Crystal record: B2CS (R3m)

The starting structure is that of AlP (F-43m), with P replaced by equal parts of C and S and Al replaced by B in one ordered arrangement.

How was it computed?
VASP relaxed the cell in PBEsol, with PBE PAW potentials (B, C, S), a 520 eV cutoff, Gaussian smearing of 0.02 eV. That geometry also served for the hybrid PBE0@PBE (GPAW) and GLLB-SC (GPAW). A copy was also relaxed with the machine-learned potential PET-MAD-S 1.6.

Computing times, on virtual CPUs of a shared server
Method | k-points | One run
PBEsol (VASP) | 10×10×10 | not given
GLLB-SC (GPAW) | 10×10×10 | 75 s on 2 CPUs
PBE0@PBE (GPAW) | 6×6×6 | 4 min on 2 CPUs
PET-MAD-S 1.6 | n/a | under 1 s on 1 CPU
One run is the wall time to compute the 4-atom cell from scratch, at fixed geometry with those k-points, plus any analysis of its bands, orbitals and charges, which differs between methods.

The formation energy's elemental references include diamond-cubic C and the S8 molecule.

Where are the atoms?
The crystal is trigonal (R3m). Its primitive cell in extended XYZ format, in Å:
4
Lattice="0.8057 -2.3703 -1.4454 0 0 -2.8908 4.4038 2.3782 1.4454" pbc="T T T"
B 4.941 -0.083 -2.891
B 2.884 0.099 -1.445
C 3.45 -0.59 -2.891
S 0.848 -0.593 -1.445

What does the calculation predict?
Property | Method and value
Band gap (eV) | PBEsol gives 0.77, PBE0@PBE gives 2.48, GLLB-SC gives 1.77
Formation energy (eV/atom) | PBEsol gives −0.079, PET-MAD-S 1.6 gives −0.199
Volume per atom (Å³) | PBEsol gives 8.93, PET-MAD-S 1.6 gives 9.09
Bulk modulus (GPa) | PBEsol gives 149, PET-MAD-S 1.6 gives 174
Harmonic-mean electron mass (m_e) | PBEsol gives 0.347, GLLB-SC gives 0.375
Harmonic-mean hole mass (m_e) | PBEsol gives 0.41, GLLB-SC gives 0.40
Shear modulus (GPa) | PBEsol gives 145, PET-MAD-S 1.6 gives 167

In PBEsol the gap is indirect; the valence edge is mainly C p and S p.

What is known of its stability?
At 0 K, PBEsol finds no imaginary vibration at the zone centre.